Relaxed structures: Y3Pd3Ag2

One point defect at a time was put into Y3Pd3Ag2: Ag-on-Y antisite; Y-on-Pd antisite; Ag vacancy. The perfect cell has 32 atoms. Its lattice was held, and the atoms relaxed.

Y3Pd3Ag2 (P63/mcm), relaxed in r2SCAN:
{"group": "P6_3/mcm", "cell": {"a": 8.412, "c": 5.616}, "sites": [["Ag", "4d", "1/3", "2/3", 0], ["Pd", "6g", 0, 0.3795, 0.75], ["Y", "6g", 0, 0.2837, 0.25]]}

A neutral Ag-on-Y antisite in Y3Pd3Ag2 (P63/mcm), 32-atom cell, relaxed in r2SCAN:
{"group": "Amm2", "cell": {"a": 11.232, "b": 14.57, "c": 8.412}, "sites": [["Ag", "2b", 0.5, 0, 0.2078], ["Ag", "8f", 0.1262, 0.1667, 0.5028], ["Ag", "8f", 0.3765, 0.1729, 0.5046], ["Pd", "2a", 0, 0, 0.6323], ["Pd", "2b", 0.5, 0, 0.59], ["Pd", "4c", 0.277, 0, 0.3792], ["Pd", "4d", 0, 0.1877, 0.195], ["Pd", "4e", 0.5, 0.1902, 0.1984], ["Pd", "8f", 0.2509, 0.1884, 0.8134], ["Y", "2a", 0, 0, 0.302], ["Y", "4c", 0.248, 0, 0.7058], ["Y", "4d", 0, 0.1436, 0.8648], ["Y", "4e", 0.5, 0.1363, 0.8545], ["Y", "8f", 0.2543, 0.1392, 0.1473]]}

A neutral Ag-on-Y antisite in Y3Pd3Ag2 (P63/mcm), 32-atom cell, relaxed in PBEsol:
{"group": "Amm2", "cell": {"a": 11.09, "b": 14.38, "c": 8.302}, "sites": [["Ag", "2a", 0, 0, 0.214], ["Ag", "8f", 0.1237, 0.1725, 0.5045], ["Ag", "8f", 0.3739, 0.166, 0.5024], ["Pd", "2a", 0, 0, 0.585], ["Pd", "2b", 0.5, 0, 0.627], ["Pd", "4c", 0.2257, 0, 0.384], ["Pd", "4d", 0, 0.191, 0.1989], ["Pd", "4e", 0.5, 0.1907, 0.1966], ["Pd", "8f", 0.2499, 0.1907, 0.8111], ["Y", "2b", 0.5, 0, 0.2966], ["Y", "4c", 0.2517, 0, 0.7105], ["Y", "4d", 0, 0.1356, 0.8548], ["Y", "4e", 0.5, 0.1412, 0.8672], ["Y", "8f", 0.2448, 0.1372, 0.1454]]}

A neutral Y-on-Pd antisite in Y3Pd3Ag2 (P63/mcm), 32-atom cell, relaxed in r2SCAN:
{"group": "Amm2", "cell": {"a": 11.232, "b": 14.57, "c": 8.412}, "sites": [["Ag", "8f", 0.1229, 0.1666, 0.5167], ["Ag", "8f", 0.3684, 0.1781, 0.5096], ["Pd", "2a", 0, 0, 0.6426], ["Pd", "4c", 0.248, 0, 0.3987], ["Pd", "4d", 0, 0.191, 0.2101], ["Pd", "4e", 0.5, 0.1631, 0.2029], ["Pd", "8f", 0.2438, 0.1864, 0.8216], ["Y", "2a", 0, 0, 0.3053], ["Y", "2b", 0.5, 0, 0.0572], ["Y", "2b", 0.5, 0, 0.4477], ["Y", "4c", 0.2501, 0, 0.736], ["Y", "4d", 0, 0.1401, 0.8809], ["Y", "4e", 0.5, 0.1652, 0.8268], ["Y", "8f", 0.248, 0.1424, 0.1613]]}

A neutral Y-on-Pd antisite in Y3Pd3Ag2 (P63/mcm), 32-atom cell, relaxed in PBEsol:
{"group": "Amm2", "cell": {"a": 11.09, "b": 14.38, "c": 8.302}, "sites": [["Ag", "8f", 0.1306, 0.1795, 0.5091], ["Ag", "8f", 0.3769, 0.1665, 0.5147], ["Pd", "2b", 0.5, 0, 0.6365], ["Pd", "4c", 0.2524, 0, 0.4028], ["Pd", "4d", 0, 0.1665, 0.2032], ["Pd", "4e", 0.5, 0.1943, 0.2112], ["Pd", "8f", 0.2575, 0.1882, 0.8184], ["Y", "2a", 0, 0, 0.0666], ["Y", "2a", 0, 0, 0.4535], ["Y", "2b", 0.5, 0, 0.3], ["Y", "4c", 0.2499, 0, 0.7403], ["Y", "4d", 0, 0.1612, 0.8281], ["Y", "4e", 0.5, 0.1372, 0.8832], ["Y", "8f", 0.2516, 0.1407, 0.1594]]}

A neutral Ag vacancy in Y3Pd3Ag2 (P63/mcm), 32-atom cell, relaxed in r2SCAN:
{"group": "P312", "cell": {"a": 8.412, "c": 11.232}, "sites": [["Ag", "1d", "1/3", "2/3", 0.5], ["Ag", "1e", "2/3", "1/3", 0], ["Ag", "1f", "2/3", "1/3", 0.5], ["Ag", "2h", "1/3", "2/3", 0.2442], ["Ag", "2i", "2/3", "1/3", 0.2521], ["Pd", "6l", 0.0006, 0.3812, 0.3731], ["Pd", "6l", 0.3775, 0.011, 0.8702], ["Y", "6l", 0.0002, 0.2824, 0.6238], ["Y", "6l", 0.0061, 0.2948, 0.122]]}

A neutral Ag vacancy in Y3Pd3Ag2 (P63/mcm), 32-atom cell, relaxed in PBEsol:
{"group": "P312", "cell": {"a": 8.302, "c": 11.09}, "sites": [["Ag", "1d", "1/3", "2/3", 0.5], ["Ag", "1e", "2/3", "1/3", 0], ["Ag", "1f", "2/3", "1/3", 0.5], ["Ag", "2h", "1/3", "2/3", 0.2434], ["Ag", "2i", "2/3", "1/3", 0.2518], ["Pd", "6l", 0.0011, 0.3856, 0.3732], ["Pd", "6l", 0.3816, 0.0086, 0.8715], ["Y", "6l", 0.0047, 0.2888, 0.1228], ["Y", "6l", 0.2786, 0.0002, 0.6241]]}
